Computed properties of Sr4WFe3O12 (P4/mmm)

Sr4WFe3O12 was built from Sr4MoFe3O12 (P4/mmm) by replacing Mo by W.

Structure relaxed by PBEsol in the program GPAW. Also run on that structure: MS2 (VASP). Relaxed separately: the machine-learned potential MACE-MPA-0.

Computing times, on virtual CPUs of a shared server
Method | k-points | One run
PBEsol (GPAW) | 6×6×4 | 9.8 min on 8 CPUs
MS2 (VASP) | 6×6×4 | not given
MACE-MPA-0 | n/a | under 1 s on 1 CPU
One run is the wall time to compute the 20-atom cell from scratch, at fixed geometry with those k-points, plus any analysis of its bands, orbitals and charges, which differs between methods.

A machine-learned potential finds that this structure, once disturbed, distorts and gains at least 7 meV per atom. The density of states is a broadened average over interpolated bands, and can be 20% or more from the value at the Fermi level itself. PBEsol often misses the gap of magnetic compounds like this one. The spins were started parallel, and another order may lie lower. The k-mesh alone can make changes of about 3% in the density of states, so its trend here is hardly resolved.

Tetragonal, P4/mmm (No. 123), with a = 5.485 Å, c = 7.743 Å
O 2g (0, 0, 0.247), 2h (1/2, 1/2, 0.248), 4k (0.251, 0.251, 1/2), 4j (0.245, 0.245, 0)
Fe 1d (1/2, 1/2, 1/2), 1b (0, 0, 1/2), 1c (1/2, 1/2, 0)
Sr 4i (0, 1/2, 0.266)
W 1a (0, 0, 0)

At 0 K, MACE-MPA-0 finds it unstable, with imaginary vibration at the zone centre (down to 136i cm⁻¹).

Property | Method and value
Formation energy (eV/atom) | PBEsol gives −2.276
Spin moment per atom (μB) | PBEsol gives 0.54, MS2 gives 0.20
Volume per atom (Å³) | PBEsol gives 11.65, MACE-MPA-0 gives 12.62
Density of states within 0.4 eV of E_F (states/eV per atom) | PBEsol gives 0.27, MS2 gives 0.28

It has no band gap in PBEsol, and the states at the Fermi level are mainly Fe d.